Computed properties of InCu2SnBi (C2/m)

InCu2SnBi was built from InAu2SnBi (C2/m) by replacing Au by Cu.

We optimised the atoms and lattice with plane-wave r2SCAN in our DFT code, keeping the symmetry. For comparison we relaxed it with the hybrid HSE06 (our DFT code), PBEsol (our DFT code) and the machine-learned potential MACE-MPA-0.

Computing times, on virtual CPUs of a shared AMD EPYC server
Method | k-points | One run
r2SCAN (our DFT code) | 7×7×7 | 1.7 min on 2 CPUs
r2SCAN (VASP) | 7×7×7 | not given
PBEsol (our DFT code) | 7×7×7 | 99 s on 1 CPU
r2SCAN+SOC (our DFT code) | 7×7×7 | 3 min on 6 CPUs
HSE06 (our DFT code) | 7×7×7 | 61 s on 16 CPUs
MACE-MPA-0 | n/a | under 1 s on 1 CPU
One run is the wall time to compute the 10-atom cell from scratch, at fixed geometry with those k-points, plus any analysis of its bands, orbitals and charges, which differs between methods.

HSE06 tends to make a metal's bands too wide and its moments too large, so a GGA is often nearer to measurement. The density of states is a broadened average over interpolated bands, and can be 20% or more from the value at the Fermi level itself.

The crystal is monoclinic (C2/m). Its primitive cell in fractional coordinates:
a, b, c = 4.301, 7.128, 7.821 Å; α, β, γ = 80.63°, 105.96°, 107.56°
In 0.8708 0.7998 0.9418
In 0.1292 0.2002 0.0582
Sn 0.7389 0.1243 0.3535
Sn 0.2611 0.8757 0.6465
Cu 0.9095 0.1151 0.7038
Cu 0.0905 0.8849 0.2962
Cu 0.7666 0.4378 0.0954
Cu 0.2334 0.5622 0.9046
Bi 0.5425 0.3791 0.7059
Bi 0.4575 0.6209 0.2941

Property | r2SCAN | HSE06 | PBEsol | MACE-MPA-0
Formation energy (eV/atom) | 0.104 | 0.062 | 0.067 | 0.071
Volume per atom (Å³) | 21.89 | 22.09 | 21.30 | 22.74
Bulk modulus (GPa) | n/a | n/a | 69 | 44
Density of states at E_F (states/eV per atom) | 0.34 | 0.32 | 0.36 | n/a
Shear modulus (GPa) | n/a | n/a | 20 | 12
Debye temperature from elasticity (K) | n/a | n/a | 182 | 143
Highest phonon at Γ (cm⁻¹) | n/a | n/a | 199 | 168

It has no band gap in r2SCAN. It has none in HSE06 either.

At 0 K, PBEsol finds no imaginary vibration at the zone centre. In r2SCAN it is unstable against its elements.